Relaxed structures: Pd2Pb

In Pd2Pb, every Pb atom was replaced by Al, Ge or Cd. Each began in the structure of Pd2Pb, and the atoms and the lattice relaxed within its symmetry.

Pd2Pb (P63/mmc), relaxed in SCAN+rVV10 (VASP):
{"group": "P6_3/mmc", "cell": {"a": 4.619, "c": 5.709}, "sites": [["Pb", "2d", "1/3", "2/3", 0.75], ["Pd", "2a", 0, 0, 0], ["Pd", "2c", "1/3", "2/3", 0.25]]}

Pd2Al (P63/mmc), unstable to distortion according to a learned potential, relaxed in r2SCAN (VASP):
{"group": "P6_3/mmc", "cell": {"a": 4.28, "c": 5.482}, "sites": [["Al", "2d", "1/3", "2/3", 0.75], ["Pd", "2a", 0, 0, 0], ["Pd", "2c", "1/3", "2/3", 0.25]]}

Pd2Al (P63/mmc), unstable to distortion according to a learned potential, relaxed in PBEsol (VASP):
{"group": "P6_3/mmc", "cell": {"a": 4.262, "c": 5.442}, "sites": [["Al", "2d", "1/3", "2/3", 0.75], ["Pd", "2a", 0, 0, 0], ["Pd", "2c", "1/3", "2/3", 0.25]]}

Pd2Al (P63/mmc), unstable to distortion according to a learned potential, relaxed in SCAN+rVV10 (VASP):
{"group": "P6_3/mmc", "cell": {"a": 4.249, "c": 5.441}, "sites": [["Al", "2d", "1/3", "2/3", 0.75], ["Pd", "2a", 0, 0, 0], ["Pd", "2c", "1/3", "2/3", 0.25]]}

Pd2Ge (P63/mmc), unstable to distortion according to a learned potential, relaxed in r2SCAN (VASP):
{"group": "P6_3/mmc", "cell": {"a": 4.283, "c": 5.65}, "sites": [["Ge", "2d", "1/3", "2/3", 0.75], ["Pd", "2a", 0, 0, 0], ["Pd", "2c", "1/3", "2/3", 0.25]]}

Pd2Ge (P63/mmc), unstable to distortion according to a learned potential, relaxed in SCAN+rVV10 (VASP):
{"group": "P6_3/mmc", "cell": {"a": 4.241, "c": 5.65}, "sites": [["Ge", "2d", "1/3", "2/3", 0.75], ["Pd", "2a", 0, 0, 0], ["Pd", "2c", "1/3", "2/3", 0.25]]}

Pd2Cd (P63/mmc), unstable to distortion according to a learned potential, relaxed in r2SCAN (VASP):
{"group": "P6_3/mmc", "cell": {"a": 4.583, "c": 5.478}, "sites": [["Cd", "2d", "1/3", "2/3", 0.75], ["Pd", "2a", 0, 0, 0], ["Pd", "2c", "1/3", "2/3", 0.25]]}

Pd2Cd (P63/mmc), unstable to distortion according to a learned potential, relaxed in PBEsol (VASP):
{"group": "P6_3/mmc", "cell": {"a": 4.541, "c": 5.422}, "sites": [["Cd", "2d", "1/3", "2/3", 0.75], ["Pd", "2a", 0, 0, 0], ["Pd", "2c", "1/3", "2/3", 0.25]]}

Pd2Cd (P63/mmc), unstable to distortion according to a learned potential, relaxed in SCAN+rVV10 (VASP):
{"group": "P6_3/mmc", "cell": {"a": 4.55, "c": 5.432}, "sites": [["Cd", "2d", "1/3", "2/3", 0.75], ["Pd", "2a", 0, 0, 0], ["Pd", "2c", "1/3", "2/3", 0.25]]}

Pd2Al (P63/mmc), held on the lattice of Pd2Pb, relaxed in r2SCAN (VASP):
{"group": "P6_3/mmc", "cell": {"a": 4.66, "c": 5.751}, "sites": [["Al", "2d", "1/3", "2/3", 0.75], ["Pd", "2a", 0, 0, 0], ["Pd", "2c", "1/3", "2/3", 0.25]]}

Pd2Al (P63/mmc), held on the lattice of Pd2Pb, relaxed in PBEsol (VASP):
{"group": "P6_3/mmc", "cell": {"a": 4.616, "c": 5.686}, "sites": [["Al", "2d", "1/3", "2/3", 0.75], ["Pd", "2a", 0, 0, 0], ["Pd", "2c", "1/3", "2/3", 0.25]]}

Pd2Al (P63/mmc), held on the lattice of Pd2Pb, relaxed in SCAN+rVV10 (VASP):
{"group": "P6_3/mmc", "cell": {"a": 4.619, "c": 5.709}, "sites": [["Al", "2d", "1/3", "2/3", 0.75], ["Pd", "2a", 0, 0, 0], ["Pd", "2c", "1/3", "2/3", 0.25]]}
